Relaxed structures: SnGeTe2

Biaxial strain was applied to SnGeTe2 in the (001) plane. Positive strain is tensile. Indices refer to the conventional cell of the ordered crystal (Pm). The atoms and the rest of the lattice relaxed, so that the only stress is the imposed one.

SnGeTe2 (Pm), relaxed in PBE (GPAW):
{"group": "Pm", "cell": {"a": 4.53, "b": 4.363, "c": 6.315, "beta": 92.59}, "sites": [["Ge", "1b", 0.4722, 0.5, 0.5166], ["Sn", "1a", 0.0128, 0, 0.9942], ["Te", "1a", 0.0573, 0, 0.4822], ["Te", "1b", 0.5418, 0.5, 0.9651]]}

SnGeTe2 (Pm), +1% biaxial strain in the (001) plane, relaxed in PBE (GPAW):
{"group": "Pm", "cell": {"a": 4.575, "b": 4.407, "c": 6.31, "beta": 92.95}, "sites": [["Ge", "1b", 0.4694, 0.5, 0.5169], ["Sn", "1a", 0.0082, 0, 0.9927], ["Te", "1a", 0.0619, 0, 0.4825], ["Te", "1b", 0.5445, 0.5, 0.9659]]}

SnGeTe2 (Pm), +2% biaxial strain in the (001) plane, relaxed in PBE (GPAW):
{"group": "Pm", "cell": {"a": 4.621, "b": 4.451, "c": 6.306, "beta": 93.33}, "sites": [["Ge", "1b", 0.4666, 0.5, 0.5173], ["Sn", "1a", 0.0035, 0, 0.9914], ["Te", "1a", 0.0665, 0, 0.4829], ["Te", "1b", 0.5475, 0.5, 0.9665]]}

SnGeTe2 (Pm), +3% biaxial strain in the (001) plane, relaxed in PBE (GPAW):
{"group": "Pm", "cell": {"a": 4.666, "b": 4.495, "c": 6.301, "beta": 93.72}, "sites": [["Ge", "1b", 0.4636, 0.5, 0.5175], ["Sn", "1a", 0.9983, 0, 0.9901], ["Te", "1a", 0.071, 0, 0.4835], ["Te", "1b", 0.5511, 0.5, 0.9669]]}

SnGeTe2 (Pm), +3% biaxial strain in the (001) plane, other dimensions held, relaxed in PBE (GPAW):
{"group": "Pm", "cell": {"a": 4.666, "b": 4.495, "c": 6.315, "beta": 92.65}, "sites": [["Ge", "1b", 0.4654, 0.5, 0.5178], ["Sn", "1a", 0.9965, 0, 0.9884], ["Te", "1a", 0.0733, 0, 0.485], ["Te", "1b", 0.5488, 0.5, 0.9667]]}
